Relaxed structures: H4Hg2N2BrCl

In H4Hg2N2BrCl, every N atom was replaced by P or As. Each began in the structure of H4Hg2N2BrCl, and the atoms and the lattice relaxed within its symmetry.

H4Hg2N2BrCl (Pmm2), relaxed in r2SCAN+D3(BJ) (VASP):
{"group": "Pmm2", "cell": {"a": 4.44, "b": 6.804, "c": 5.22}, "sites": [["Br", "1c", 0.5, 0, 0.2812], ["Cl", "1d", 0.5, 0.5, 0.7217], ["H", "2e", 0.1842, 0, 0.6474], ["H", "2f", 0.1846, 0.5, 0.353], ["Hg", "2g", 0, 0.2516, 0.9977], ["N", "1a", 0, 0, 0.7659], ["N", "1b", 0, 0.5, 0.235]]}

H4Hg2N2BrCl (Pmm2), relaxed in rev-vdW-DF2 (Quantum ESPRESSO):
{"group": "Pmm2", "cell": {"a": 4.479, "b": 6.854, "c": 5.212}, "sites": [["Br", "1c", 0.5, 0, 0.2865], ["Cl", "1d", 0.5, 0.5, 0.7117], ["H", "2e", 0.1857, 0, 0.6482], ["H", "2f", 0.1861, 0.5, 0.3532], ["Hg", "2g", 0, 0.2513, 0.9987], ["N", "1a", 0, 0, 0.7694], ["N", "1b", 0, 0.5, 0.2322]]}

H4Hg2P2BrCl (Pmm2), relaxed in rev-vdW-DF2 (Quantum ESPRESSO):
{"group": "Pmm2", "cell": {"a": 4.515, "b": 7.607, "c": 5.955}, "sites": [["Br", "1c", 0.5, 0, 0.2193], ["Cl", "1d", 0.5, 0.5, 0.789], ["H", "2e", 0.2427, 0, 0.5965], ["H", "2f", 0.2431, 0.5, 0.4022], ["Hg", "2g", 0, 0.2515, 0.9975], ["P", "1a", 0, 0, 0.7504], ["P", "1b", 0, 0.5, 0.2487]]}

H4Hg2As2BrCl (Pmm2), relaxed in rev-vdW-DF2 (Quantum ESPRESSO):
{"group": "Pmm2", "cell": {"a": 4.547, "b": 7.776, "c": 6.066}, "sites": [["As", "1a", 0, 0, 0.736], ["As", "1b", 0, 0.5, 0.2635], ["Br", "1c", 0.5, 0, 0.2053], ["Cl", "1d", 0.5, 0.5, 0.8022], ["H", "2e", 0.2567, 0, 0.5718], ["H", "2f", 0.257, 0.5, 0.4271], ["Hg", "2g", 0, 0.2516, 0.9975]]}
